Relaxed structures: MgZn4O5

Hydrostatic pressure was applied to MgZn4O5. The atoms and the lattice relaxed at each pressure.

MgZn4O5 (R3m), at 5 GPa, relaxed in PBEsol (VASP):
{"group": "R3m", "cell": {"a": 3.193, "c": 38.945}, "sites": [["Mg", "3a", 0, 0, 0.2006], ["O", "3a", 0, 0, 0.1505], ["O", "3a", 0, 0, 0.3499], ["O", "3a", 0, 0, 0.5495], ["O", "3a", 0, 0, 0.75], ["O", "3a", 0, 0, 0.9498], ["Zn", "3a", 0, 0, 0.4001], ["Zn", "3a", 0, 0, 0.5996], ["Zn", "3a", 0, 0, 0.8001], ["Zn", "3a", 0, 0, 0]]}

MgZn4O5 (R3m), at 5 GPa, relaxed in PBE (CP2K):
{"group": "R3m", "cell": {"a": 3.245, "c": 39.545}, "sites": [["Mg", "3a", 0, 0, 0.2009], ["O", "3a", 0, 0, 0.1504], ["O", "3a", 0, 0, 0.3497], ["O", "3a", 0, 0, 0.5496], ["O", "3a", 0, 0, 0.7498], ["O", "3a", 0, 0, 0.9498], ["Zn", "3a", 0, 0, 0.4], ["Zn", "3a", 0, 0, 0.5998], ["Zn", "3a", 0, 0, 0.8], ["Zn", "3a", 0, 0, 0.9999]]}

MgZn4O5 (R3m), at 10 GPa, relaxed in PBEsol (VASP):
{"group": "R3m", "cell": {"a": 3.163, "c": 38.56}, "sites": [["Mg", "3a", 0, 0, 0.7994], ["O", "3a", 0, 0, 0.0502], ["O", "3a", 0, 0, 0.25], ["O", "3a", 0, 0, 0.4506], ["O", "3a", 0, 0, 0.6501], ["O", "3a", 0, 0, 0.8495], ["Zn", "3a", 0, 0, 0], ["Zn", "3a", 0, 0, 0.1998], ["Zn", "3a", 0, 0, 0.4005], ["Zn", "3a", 0, 0, 0.5999]]}

MgZn4O5 (R3m), at 10 GPa, relaxed in PBE (CP2K):
{"group": "R3m", "cell": {"a": 3.211, "c": 39.095}, "sites": [["Mg", "3a", 0, 0, 0.2009], ["O", "3a", 0, 0, 0.1505], ["O", "3a", 0, 0, 0.3497], ["O", "3a", 0, 0, 0.5495], ["O", "3a", 0, 0, 0.7498], ["O", "3a", 0, 0, 0.9497], ["Zn", "3a", 0, 0, 0.4], ["Zn", "3a", 0, 0, 0.5998], ["Zn", "3a", 0, 0, 0.8001], ["Zn", "3a", 0, 0, 0.9999]]}

MgZn4O5 (R3m), at 20 GPa, relaxed in PBEsol (VASP):
{"group": "R3m", "cell": {"a": 3.113, "c": 37.885}, "sites": [["Mg", "3a", 0, 0, 0.7994], ["O", "3a", 0, 0, 0.0503], ["O", "3a", 0, 0, 0.2499], ["O", "3a", 0, 0, 0.4508], ["O", "3a", 0, 0, 0.6501], ["O", "3a", 0, 0, 0.8494], ["Zn", "3a", 0, 0, 0], ["Zn", "3a", 0, 0, 0.1996], ["Zn", "3a", 0, 0, 0.4006], ["Zn", "3a", 0, 0, 0.5998]]}

MgZn4O5 (R3m), at 20 GPa, relaxed in PBE (CP2K):
{"group": "R3m", "cell": {"a": 3.155, "c": 38.347}, "sites": [["Mg", "3a", 0, 0, 0.7992], ["O", "3a", 0, 0, 0.0504], ["O", "3a", 0, 0, 0.2501], ["O", "3a", 0, 0, 0.4507], ["O", "3a", 0, 0, 0.6503], ["O", "3a", 0, 0, 0.8495], ["Zn", "3a", 0, 0, 0], ["Zn", "3a", 0, 0, 0.1997], ["Zn", "3a", 0, 0, 0.4003], ["Zn", "3a", 0, 0, 0.5999]]}
